Crystal record: Al5GaP5As (P1)

Al5GaP5As was derived from Ga6P5As (C2; itself made from GaP by substitution) by replacing 83.3% of the Ga by Al in an ordered pattern.

Our DFT code relaxed the cell in HSE06, with our DFT code's soft PAW datasets, plane waves to 420 eV, Gaussian smearing of 0.02 eV, and energies, forces and stresses corrected to twice the k-points along each axis by r2SCAN's change. That geometry also served for G0W0@r2SCAN (VASP). A copy was also relaxed with r2SCAN (our DFT code).

Computing times, on virtual CPUs of a shared AMD EPYC server
Method | k-points | One run
HSE06 (our DFT code) | 3×3×2 | 74 s on 1 CPU
r2SCAN (our DFT code) | 5×5×4 | 2.3 min on 1 CPU
SCAN+rVV10 (VASP) | 5×5×4 | not given
r2SCAN+D3(BJ)-ATM (our DFT code) | 5×5×4 | 62 s on 1 CPU
DSH (VASP) | 3×3×2 | not given
G0W0@r2SCAN (VASP) | 3×3×2 | not given
QSGW (VASP) | 2×2×1 | not given
One run is the wall time to compute the 12-atom cell from scratch, at fixed geometry with those k-points, plus any analysis of its bands, orbitals and charges, which differs between methods. One run of DSH (VASP) leaves out the run for its permittivity. Semilocal runs correct the energies, forces and stresses of HSE06 (our DFT code) for a coarse k-mesh, and a single run's time leaves them out.

The G0W0@r2SCAN k-mesh misses a band edge, which was reached by a step of 0.31 eV along the r2SCAN bands. The formation energy's elemental references include orthorhombic P. The HSE06 k-mesh is coarse, which can put its gap about 0.05 eV off.

The crystal is triclinic (P1). Its primitive cell in extended XYZ format, in Å:
12
Lattice="6.1571 -2.7537 0.0003 6.1573 2.7542 0.0006 -2.4623 0.0003 7.3905" pbc="T T T"
P 1.238 0.458 2.449
P 0.002 0.456 6.175
P 6.159 0.459 0.001
P 9.847 0.46 1.218
P 8.617 0.461 4.941
Al 0.656 -0.879 4.328
Al 8.011 1.828 0.613
Al 5.549 -0.947 1.808
Al 9.196 -0.879 3.063
Al 4.302 -0.947 5.584
Ga 1.841 1.827 6.778
As 4.925 0.462 3.696

Property | Method and value
Band gap (eV) | HSE06 gives 2.16, G0W0@r2SCAN gives 2.40, r2SCAN gives 1.81
Formation energy (eV/atom) | HSE06 gives −0.678, r2SCAN gives −0.688
Volume per atom (Å³) | HSE06 gives 20.89, r2SCAN gives 20.88
Bulk modulus (GPa) | HSE06 gives 88, r2SCAN gives 87

In HSE06 the gap is indirect. QSGW tends to overestimate gaps. The self-consistent QSGW in the program VASP gives a band gap of 2.30 eV.

At 0 K, PBEsol in our DFT code finds no imaginary vibration at the zone centre.